Monoclinic Y6P2As3Sb from first principles

Y6P2As3Sb was built from Sc6P2As3Sb (C2/m) by replacing Sc by Y.

The geometry is from r2SCAN (our DFT code, 500 eV cutoff) under symmetry constraints. Values from PBEsol (our DFT code) and the machine-learned potential PET-OMat-S follow a separate relaxation.

Computing times, on virtual CPUs of a shared AMD EPYC server
Method | k-points | One run
r2SCAN (our DFT code) | 8×4×8 | 95 s on 2 CPUs
PBEsol (our DFT code) | 8×4×8 | 2 min on 1 CPU
r2SCAN-L (VASP) | 8×4×8 | not given
r2SCAN+SOC (our DFT code) | 8×4×8 | 3.1 min on 8 CPUs
HSE06 (our DFT code) | 8×4×8 | 56 s on 16 CPUs
PET-OMat-S | n/a | under 1 s on 1 CPU
One run is the wall time to compute the 12-atom cell from scratch, at fixed geometry with those k-points, plus any analysis of its bands, orbitals and charges, which differs between methods.

The formation energy's elemental references include orthorhombic P. The density of states is a broadened average over interpolated bands, and can be 20% or more from the value at the Fermi level itself.

data_Y6P2As3Sb
_symmetry_space_group_name_H-M 'C2/m'
_symmetry_Int_Tables_number 12
_cell_length_a 18
_cell_length_b 4.126
_cell_length_c 8.282
_cell_angle_alpha 90
_cell_angle_beta 103.16
_cell_angle_gamma 90
loop_
_atom_site_label
_atom_site_fract_x
_atom_site_fract_y
_atom_site_fract_z
P1 0.332 0 0.6641
Y1 0.1693 0 0.5802
Y2 0.1723 0 0.0916
Y3 0.5027 0 0.2639
As1 0 0 0.5
As2 0.3347 0 0.1684
Sb1 0 0 0

Property | r2SCAN | PBEsol | PET-OMat-S
Formation energy (eV/atom) | −1.758 | −1.532 | −1.500
Volume per atom (Å³) | 24.95 | 23.94 | 24.92
Bulk modulus (GPa) | 80 | 81 | 72
Density of states within 0.4 eV of E_F (states/eV per atom) | 0.10 | 0.14 | n/a
Shear modulus (GPa) | 55 | 52 | 47
Debye temperature from elasticity (K) | 365 | 353 | 337

It has no band gap in r2SCAN, and the states at the Fermi level are mainly Y d and As p. It has none in HSE06 either.

At 0 K, PBEsol finds no imaginary vibration at the zone centre.